MnCo2B2O6 (Pnnm)

The starting structure is that of Mn3B2O6 (Pnnm), with the Mn on one of its sites replaced by Co.

VASP relaxed the atoms and the lattice in PBE+U, with PBE PAW potentials (B, O, Mn_pv, Co), a 520 eV cutoff, Gaussian smearing of 0.05 eV, U = 3.9 eV on Mn d, U = 3.32 eV on Co d and 5×4×3 k-points along the computed cell's own vectors. r2SCAN was run once at that geometry, with no U, from the same starting spins. The spins are collinear and spin–orbit coupling is left out, so no moment has an orbital part. An atom's moment is the part within a sphere round it, so the atoms' moments needn't add up to the cell's. In a test, such moments on V to Ni lay typically 0.2 to 0.4 μB from measured ordered moments. In a test, a search of spin orders like the one below ended with antiparallel spins for three in four known antiferromagnets, and with parallel ones for seven in eight ferromagnets.

Computing times, on virtual CPUs of a shared server
Method | k-points | Work | Runs | Total CPU time
PBE+U (VASP) | 5×4×3 | 1 cell of 22 atoms, relaxed | 9 | 15 h
r2SCAN (VASP) | 5×4×3 | 1 cell of 22 atoms, fixed geometry | 1 | 60 min
A total includes any relaxation, mostly from another method's geometry, and further runs for band edges, spin states, other properties or references, whose cells and meshes can differ.

The PBE+U formation energy is against the pure elements, each relaxed by the same method but with no U on Mn or Co. It includes the fitted corrections of Wang et al. (2021) that the Materials Project uses: −0.687 eV for each O, −1.668 eV for each Mn and −1.638 eV for each Co. In a test on known compounds, such values lay typically 0.05 eV per atom from measured enthalpies, and over 0.18 in one case of ten. It doesn't show whether the crystal is stable against other compounds.

The crystal is orthorhombic, Pnnm (No. 58), with a = 4.619 Å, b = 5.642 Å, c = 8.470 Å. These and the sites are of the conventional cell, and the computed one has 22 atoms.

Element | Site | Position | Spin moment in PBE+U (μB) | Spin moment in r2SCAN (μB)
B | 4g | 0.0349, 0.7398, 0 | 0.01 | 0.01
O | 4g | 0.2536, 0.3291, 0 | 0.04 | 0.04
O | 8h | 0.3153, 0.2887, 0.3598 | 0.04 | 0.04
Mn | 2d | 1/2, 0, 0 | −4.62 | −4.53
Co | 4e | 0, 0, 0.3160 | 2.75 | 2.71

Net spin moment of the 22-atom cell: PBE+U gives 2.00 μB, r2SCAN gives 2.00 μB
Formation energy: PBE+U gives −2.123 eV/atom
Volume: PBE+U gives 10.03 Å³ per atom

In PBE+U the state given has antiparallel spins that don't cancel, and a gap at the computed k-points. Its spins started with sizes of 5 μB on Mn and 4 μB on Co. The crystal was first relaxed from a start with parallel spins, and two other patterns of signs were then tried at that geometry. The lower lay 8 meV per atom of Co or Mn below the first state, so it was relaxed in its turn and is the one given. The first had parallel spins, with a net moment of 22.00 μB for this cell. So small a difference leaves the true order open. The relaxation kept the symmetry of the atoms and their starting spins. Any distortions of under 0.02 Å were then averaged out.